Relaxed structures: GaAlP2

In GaAlP2, one P atom in 18 (site 4 of 6) was replaced by C, N or Si. All runs used one cell of 36 atoms, in which the atoms and the lattice relaxed.

C substituting for P (site 4 of 6) in GaAlP2 (P3m1), 1 in 18, relaxed in LDA (VASP):
{"group": "P31m", "cell": {"a": 6.548, "c": 18.786}, "sites": [["Al", "1a", 0, 0, 0.0009], ["Al", "2b", "1/3", "2/3", 0.998], ["Al", "3c", 0, 0.33, 0.8292], ["Al", "3c", 0, 0.3366, 0.1686], ["C", "1a", 0, 0, 0.5421], ["Ga", "1a", 0, 0, 0.3327], ["Ga", "1a", 0, 0, 0.6478], ["Ga", "2b", "1/3", "2/3", 0.3394], ["Ga", "2b", "1/3", "2/3", 0.6627], ["Ga", "3c", 0, 0.2904, 0.5067], ["P", "1a", 0, 0, 0.2089], ["P", "1a", 0, 0, 0.8756], ["P", "2b", "1/3", "2/3", 0.2139], ["P", "2b", "1/3", "2/3", 0.5395], ["P", "2b", "1/3", "2/3", 0.8724], ["P", "3c", 0, 0.3253, 0.7039], ["P", "3c", 0, 0.3272, 0.3808], ["P", "3c", 0, 0.3354, 0.0429]]}

N substituting for P (site 4 of 6) in GaAlP2 (P3m1), 1 in 18, relaxed in LDA (VASP):
{"group": "P31m", "cell": {"a": 6.551, "c": 18.716}, "sites": [["Al", "1a", 0, 0, 0.0018], ["Al", "2b", "1/3", "2/3", 0.9973], ["Al", "3c", 0, 0.328, 0.8288], ["Al", "3c", 0, 0.338, 0.1689], ["Ga", "1a", 0, 0, 0.3312], ["Ga", "1a", 0, 0, 0.6488], ["Ga", "2b", "1/3", "2/3", 0.341], ["Ga", "2b", "1/3", "2/3", 0.6646], ["Ga", "3c", 0, 0.2919, 0.5062], ["N", "1a", 0, 0, 0.5417], ["P", "1a", 0, 0, 0.2075], ["P", "1a", 0, 0, 0.8761], ["P", "2b", "1/3", "2/3", 0.2149], ["P", "2b", "1/3", "2/3", 0.5408], ["P", "2b", "1/3", "2/3", 0.871], ["P", "3c", 0, 0.3241, 0.3806], ["P", "3c", 0, 0.325, 0.7026], ["P", "3c", 0, 0.3366, 0.0428]]}

Si substituting for P (site 4 of 6) in GaAlP2 (P3m1), 1 in 18, relaxed in LDA (VASP):
{"group": "P31m", "cell": {"a": 6.614, "c": 18.995}, "sites": [["Al", "1a", 0, 0, 0.9993], ["Al", "2b", "1/3", "2/3", 0.0006], ["Al", "3c", 0, 0.3322, 0.167], ["Al", "3c", 0, 0.335, 0.8335], ["Ga", "1a", 0, 0, 0.3343], ["Ga", "1a", 0, 0, 0.6667], ["Ga", "2b", "1/3", "2/3", 0.3319], ["Ga", "2b", "1/3", "2/3", 0.666], ["Ga", "3c", 0, 0.3344, 0.4982], ["P", "1a", 0, 0, 0.2104], ["P", "1a", 0, 0, 0.875], ["P", "2b", "1/3", "2/3", 0.2087], ["P", "2b", "1/3", "2/3", 0.5417], ["P", "2b", "1/3", "2/3", 0.8765], ["P", "3c", 0, 0.3324, 0.0427], ["P", "3c", 0, 0.3345, 0.7092], ["P", "3c", 0, 0.3361, 0.3749], ["Si", "1a", 0, 0, 0.5431]]}
